Crystal record: ZnLa2SiO6 (R-3)

ZnLa2SiO6 was derived from MgLa2GeO6 (R3) by replacing Ge by Si, then replacing Mg by Zn.

How was it computed?
Structure relaxed by r2SCAN in our DFT code. Also run on that structure: the hybrid HSE06 (our DFT code). Relaxed separately: PBEsol (our DFT code).

Computing times, on virtual CPUs of a shared AMD EPYC server
Method | k-points | One run
r2SCAN (our DFT code) | 6×6×6 | 28 s on 1 CPU
PBEsol (our DFT code) | 6×6×6 | 23 s on 1 CPU
LAK (VASP) | 6×6×6 | not given
SCAN0 (VASP) | 4×4×4 | not given
HSE06 (our DFT code) | 4×4×4 | 33 s on 1 CPU
HSE06+BSE (VASP) | 5×5×5 | not given
One run is the wall time to compute the 10-atom cell from scratch, at fixed geometry with those k-points, plus any analysis of its bands, orbitals and charges, which differs between methods. The time of a method with +BSE in its name includes its semilocal bands and screening, but not the run whose gap it borrows.

What does the calculation predict?
Band gap (eV): r2SCAN gives 4.64, HSE06 gives 5.72, PBEsol gives 4.16
Formation energy (eV/atom): r2SCAN gives −3.125, PBEsol gives −2.947
Volume per atom (Å³): r2SCAN gives 11.25, PBEsol gives 11.12
Mean static permittivity: r2SCAN gives 27.3, PBEsol gives 28.3
Bulk modulus (GPa): PBEsol gives 182
Harmonic-mean electron mass (m_e): r2SCAN gives 1.283, PBEsol gives 1.552

In r2SCAN the gap is indirect; the valence edge is mainly O p; the conduction edge is mainly La d and La f. Excitons were added by the Bethe-Salpeter equation (HSE06+BSE, in VASP), on PBEsol bands moved rigidly to the gap of HSE06. The equation's k-mesh and limited bands can put its refractive index 5% off, or 10% near the absorption edge. HSE06's gap is often 1 to 3 eV too narrow in a wide-gap crystal, and about 1 eV in a thin film, which puts the excitons too low by as much, and an index up to 15% too high. In HSE06+BSE, the mean refractive index at 589 nm is 2.17.

What is known of its stability?
At 0 K, r2SCAN finds no imaginary vibration at the zone centre.

Where are the atoms?
The crystal is trigonal (R-3). Its primitive cell in fractional coordinates:
a, b, c = 5.395, 5.395, 5.395 Å; α, β, γ = 60.59°, 60.59°, 60.59°
O 0.5187 0.9311 0.0279
O 0.0279 0.5187 0.9311
O 0.9311 0.0279 0.5187
O 0.4673 0.9765 0.5641
O 0.5641 0.4673 0.9765
O 0.9765 0.5641 0.4673
Zn 0.2476 0.2476 0.2476
Si 0.7476 0.7476 0.7476
La 0.9972 0.9972 0.9972
La 0.498 0.498 0.498

Zn has 6 O at 2.07 Å; Si has 6 O at 1.80 Å.